Relaxed structures: Y2Si2O7

Biaxial strain was applied to Y2Si2O7 in the (001) plane. Positive strain is tensile. The atoms and the rest of the lattice relaxed, so that the only stress is the imposed one.

Y2Si2O7 (C2/m), -1.5% biaxial strain in the (001) plane, relaxed in PBEsol (Quantum ESPRESSO):
{"group": "C2/m", "cell": {"a": 6.755, "b": 8.831, "c": 4.812, "beta": 101.38}, "sites": [["O", "2c", 0, 0, 0.5], ["O", "4i", 0.1162, 0.5, 0.2841], ["O", "8j", 0.2388, 0.1517, 0.225], ["Si", "4i", 0.2229, 0, 0.4155], ["Y", "4g", 0, 0.305, 0]]}

Y2Si2O7 (C2/m), +1.5% biaxial strain in the (001) plane, relaxed in PBEsol (Quantum ESPRESSO):
{"group": "C2/m", "cell": {"a": 6.961, "b": 9.1, "c": 4.662, "beta": 102.21}, "sites": [["O", "2c", 0, 0, 0.5], ["O", "4i", 0.1186, 0.5, 0.2847], ["O", "8j", 0.234, 0.1489, 0.217], ["Si", "4i", 0.2162, 0, 0.4088], ["Y", "4g", 0, 0.3078, 0]]}

Y2Si2O7 (C2/m), +3% biaxial strain in the (001) plane, relaxed in PBEsol (Quantum ESPRESSO):
{"group": "C2/m", "cell": {"a": 7.063, "b": 9.234, "c": 4.587, "beta": 102.63}, "sites": [["O", "2c", 0, 0, 0.5], ["O", "4i", 0.1198, 0.5, 0.285], ["O", "8j", 0.2313, 0.1477, 0.2131], ["Si", "4i", 0.2129, 0, 0.4053], ["Y", "4g", 0, 0.3091, 0]]}

Y2Si2O7 (C2/m), +3% biaxial strain in the (001) plane, other dimensions held, relaxed in PBEsol (Quantum ESPRESSO):
{"group": "C2/m", "cell": {"a": 7.063, "b": 9.234, "c": 4.743, "beta": 102.14}, "sites": [["O", "2c", 0, 0, 0.5], ["O", "4i", 0.1216, 0.5, 0.2884], ["O", "8j", 0.2314, 0.1472, 0.2154], ["Si", "4i", 0.2138, 0, 0.4074], ["Y", "4g", 0, 0.3099, 0]]}
